Relaxed structures: GeTe

In a sheet of GeTe, one Te atom in 16 (2-fold site) was replaced by As or Br. All runs used one cell of 32 atoms, in which the atoms and the in-plane lattice relaxed.

A sheet of GeTe, relaxed in PBEsol (GPAW):
32
Lattice="-8.5822 9.2309 0 -8.5822 -9.2309 0 0 0 16.4849" pbc="T T F"
Te -10.584 -2.465 6.527
Te -10.584 2.15 6.527
Te -2.002 2.15 6.527
Te -10.584 6.766 6.527
Ge -7.747 -8.277 6.908
Ge -7.747 -3.661 6.908
Ge -7.747 0.954 6.908
Ge -7.747 5.57 6.908
Te -5.231 -4.932 7.103
Te -13.813 -0.316 7.103
Te -5.231 -0.316 7.103
Te -5.231 4.299 7.103
Ge -9.173 -5.461 8.06
Ge -9.173 -0.846 8.06
Ge -9.173 3.77 8.06
Ge -9.173 8.385 8.06
Ge -12.282 -3.154 8.425
Ge -3.7 -3.154 8.425
Ge -12.282 1.462 8.425
Ge -3.7 1.462 8.425
Te -7.642 -7.239 9.382
Te -7.642 -2.624 9.382
Te -7.642 1.991 9.382
Te -7.642 6.607 9.382
Ge -13.709 -1.353 9.577
Ge -5.126 -1.353 9.577
Ge -13.709 3.262 9.577
Ge -5.126 3.262 9.577
Te -10.871 -4.773 9.958
Te -10.871 -0.158 9.958
Te -2.289 -0.158 9.958
Te -10.871 4.458 9.958

A sheet of GeTe, relaxed in HSE06 (VASP):
32
Lattice="-8.5605 9.6123 0 -8.5605 -9.6123 0 0 0 16.4849" pbc="T T F"
Te -10.576 -7.317 6.537
Te -10.576 -2.511 6.537
Te -10.576 2.295 6.537
Te -10.576 7.102 6.537
Ge -7.762 -8.681 6.892
Ge -7.762 -3.875 6.892
Ge -7.762 0.931 6.892
Ge -7.762 5.737 6.892
Te -5.214 -5.108 7.167
Te -13.775 -0.302 7.167
Te -5.214 -0.302 7.167
Te -5.214 4.504 7.167
Ge -9.156 -5.708 8.07
Ge -9.156 -0.902 8.07
Ge -9.156 3.904 8.07
Ge -9.156 8.71 8.07
Ge -12.246 -3.305 8.415
Ge -3.685 -3.305 8.415
Ge -12.246 1.501 8.415
Ge -3.685 1.501 8.415
Te -7.627 -7.511 9.317
Te -7.627 -2.705 9.317
Te -7.627 2.101 9.317
Te -7.627 6.907 9.317
Ge -13.639 -1.472 9.593
Ge -5.078 -1.472 9.593
Ge -13.639 3.334 9.593
Ge -5.078 3.334 9.593
Te -10.826 -4.914 9.948
Te -10.826 -0.108 9.948
Te -2.265 -0.108 9.948
Te -10.826 4.699 9.948

As substituting for Te (2-fold site) in a sheet of GeTe, 1 in 16, relaxed in PBEsol (GPAW):
32
Lattice="-8.5922 9.2135 0 -8.4452 -9.0836 0 0 0 16.4849" pbc="T T F"
Te -10.495 2.161 6.427
Te -10.45 -6.901 6.53
Te -10.483 -2.397 6.52
Te -10.556 6.876 6.506
Ge -7.595 -3.567 6.938
Ge -7.657 1.059 6.941
Ge -7.557 -8.041 6.999
Te -5.135 -4.854 6.992
Ge -7.882 5.514 6.955
Te -13.775 -0.322 7.078
Te -5.172 -0.237 7.092
Te -5.289 4.287 7.074
Ge -9.042 -0.804 8.048
Ge -9.032 -5.333 8.099
Ge -9.345 3.798 8.143
Ge -9.13 8.431 8.09
Ge -12.162 1.419 8.29
Ge -12.186 -3.055 8.415
Ge -3.58 -3.147 8.43
Ge -3.691 1.553 8.447
Te -7.524 -2.551 9.44
Te -7.699 2.063 9.435
Ge -13.357 3.306 9.438
Te -7.73 6.566 9.448
Te -7.508 -7.07 9.524
Ge -5 -1.327 9.534
Ge -13.634 -1.292 9.583
Ge -5.19 3.318 9.566
Te -10.779 -0.108 9.918
As -10.98 4.495 9.88
Te -10.757 -4.639 9.979
Te -2.2 -0.019 9.998

As substituting for Te (2-fold site) in a sheet of GeTe, 1 in 16, relaxed in HSE06 (VASP):
32
Lattice="-8.554 9.6433 0 -8.4262 -9.5247 0 0 0 16.4849" pbc="T T F"
Te -10.463 2.291 6.403
Te -10.485 -2.451 6.531
Te -10.441 -7.192 6.569
Te -10.521 7.275 6.553
Ge -7.638 -3.835 6.892
Ge -7.663 1.003 6.909
Ge -7.891 5.744 6.941
Ge -7.578 -8.497 7.035
Te -5.106 -5.026 6.98
Te -13.725 -0.32 7.177
Te -5.137 -0.232 7.193
Te -5.261 4.531 7.159
Ge -9.016 -5.625 8.122
Ge -9.021 -0.881 8.051
Ge -9.32 3.951 8.11
Ge -9.099 8.814 8.157
Ge -12.083 1.442 8.254
Ge -3.587 -3.315 8.412
Ge -12.14 -3.233 8.418
Ge -3.671 1.592 8.468
Te -7.502 -2.673 9.338
Te -7.676 2.187 9.331
Ge -13.229 3.401 9.335
Te -7.705 6.897 9.396
Te -7.474 -7.344 9.496
Ge -4.977 -1.477 9.575
Ge -13.536 -1.439 9.632
Ge -5.135 3.41 9.594
As -10.968 4.695 9.822
Te -10.726 -0.075 9.904
Te -10.706 -4.803 9.977
Te -2.18 0.048 10.026

Br substituting for Te (2-fold site) in a sheet of GeTe, 1 in 16, relaxed in PBEsol (GPAW):
32
Lattice="-8.6326 9.1466 0 -8.6451 -9.1578 0 0 0 16.4849" pbc="T T F"
Te -10.574 -7.035 6.472
Te -10.751 -2.56 6.54
Te -10.48 6.736 6.465
Te -10.55 2.149 6.679
Ge -7.726 -3.558 6.91
Te -5.16 -0.418 6.898
Ge -7.992 0.803 6.944
Ge -16.339 0.969 6.882
Ge -7.964 5.382 6.974
Te -5.195 -4.667 7.061
Te -13.877 -0.356 7.13
Te -5.341 4.153 7.144
Ge -9.205 -5.381 8.011
Ge -9.11 8.337 8.014
Ge -9.437 -0.926 8.104
Ge -3.644 1.331 8.319
Ge -12.44 -3.253 8.435
Ge -3.814 -2.55 8.394
Ge -9.061 3.564 8.395
Ge -12.412 1.448 8.451
Te -7.585 -7.105 9.354
Te -7.785 -2.576 9.432
Te -7.668 6.536 9.385
Ge -5.677 -0.856 9.528
Te -7.487 1.527 9.521
Ge -13.804 3.379 9.498
Ge -13.811 -1.412 9.606
Ge -5.078 3.033 9.573
Br -10.914 4.57 9.78
Te -10.923 -4.818 9.939
Te -2.247 -0.24 9.882
Te -11.027 -0.137 10.039

Br substituting for Te (2-fold site) in a sheet of GeTe, 1 in 16, relaxed in HSE06 (VASP):
32
Lattice="-8.6949 9.4859 0 -8.671 -9.4631 0 0 0 16.4849" pbc="T T F"
Te -10.587 -7.209 6.481
Te -10.488 7.04 6.496
Te -10.874 -2.594 6.555
Te -10.619 2.254 6.658
Ge -7.824 -3.701 6.894
Te -5.108 -0.445 6.904
Ge -8.21 0.784 6.874
Ge -16.42 0.978 6.914
Ge -8.001 5.571 6.969
Te -5.246 -4.728 7.106
Te -13.951 -0.322 7.24
Te -5.352 4.304 7.197
Ge -9.236 -5.568 8.041
Ge -9.582 -0.945 8.102
Ge -9.143 8.626 8.069
Ge -3.881 -2.563 8.336
Ge -3.608 1.335 8.292
Ge -9.104 3.698 8.35
Ge -12.501 -3.395 8.453
Ge -12.475 1.528 8.455
Te -7.595 -7.275 9.329
Te -7.871 -2.544 9.363
Te -7.544 1.617 9.396
Te -7.711 6.782 9.361
Ge -5.763 -0.831 9.513
Ge -13.842 3.51 9.492
Ge -5.088 3.026 9.552
Ge -13.844 -1.529 9.661
Br -10.843 4.585 9.825
Te -10.952 -4.935 9.941
Te -2.197 -0.162 9.897
Te -11.087 -0.036 10.042
